Ba2MgN6Si6O6 (R-3)

Ba2MgN6Si6O6 was derived from Ba2MgN6C6O6 (R-3) by replacing C by Si.

Method
The geometry is from HSE06 (VASP, 520 eV cutoff) under symmetry constraints. Values from r2SCAN (VASP) and the machine-learned potential SevenNet-l3i5 follow a separate relaxation.

Computing times, on virtual CPUs of a shared Intel Xeon server
Method | k-points | One run
HSE06 (VASP) | 2×2×2 | 3 min on 12 CPUs
r2SCAN (VASP) | 4×4×4 | 4.2 min on 2 CPUs
LMBJ (VASP) | 4×4×4 | 7.7 min on 2 CPUs
mBJ (VASP) | 4×4×4 | 8.6 min on 2 CPUs
Hartree-Fock (VASP) | 2×2×2 | 4.1 min on 8 CPUs
SevenNet-l3i5 | n/a | 1.6 s on 1 CPU
One run is the wall time to compute the 21-atom cell from scratch, at fixed geometry with those k-points, plus any analysis of its bands, orbitals and charges, which differs between methods. Semilocal runs correct the energies, forces and stresses of HSE06 (VASP) for a coarse k-mesh, and a single run's time leaves them out.

The HSE06 k-mesh is coarse, which can put its gap about 0.1 eV off.

Structure
data_Ba2MgN6Si6O6
_symmetry_space_group_name_H-M 'R-3'
_symmetry_Int_Tables_number 148
_cell_length_a 7.963
_cell_length_b 7.963
_cell_length_c 16.112
_cell_angle_alpha 90
_cell_angle_beta 90
_cell_angle_gamma 120
loop_
_atom_site_label
_atom_site_fract_x
_atom_site_fract_y
_atom_site_fract_z
Si1 0.2557 0.4176 0.1126
N1 0.0931 0.5015 0.1052
O1 0.2022 0.2096 0.0819
Mg1 0 0 0
Ba1 0 0 0.2193

Ba has 3 N at 2.97 and 3 O at 2.76 Å; Mg has 6 O at 2.10 Å; Si has 3 N at 1.73 to 1.86 and 1 O at 1.57 Å.

Properties
Property | HSE06 | r2SCAN | SevenNet-l3i5
Band gap (eV) | 5.73 | 4.90 | n/a
Formation energy (eV/atom) | −1.910 | −2.021 | −1.787
Volume per atom (Å³) | 14.05 | 13.60 | 14.49
Harmonic-mean electron mass (m_e) | n/a | 0.559 | n/a
Harmonic-mean hole mass (m_e) | n/a | 3.08 | n/a

In HSE06 the gap is indirect; the conduction edge is mainly N s and Si s. Hartree-Fock typically makes a semiconductor's gap 5.9 eV too wide. Hartree-Fock in the program VASP disagrees on the band gap, giving 13.40 eV.

Stability
At 0 K, SevenNet-l3i5 finds almost no stiffness against one strain.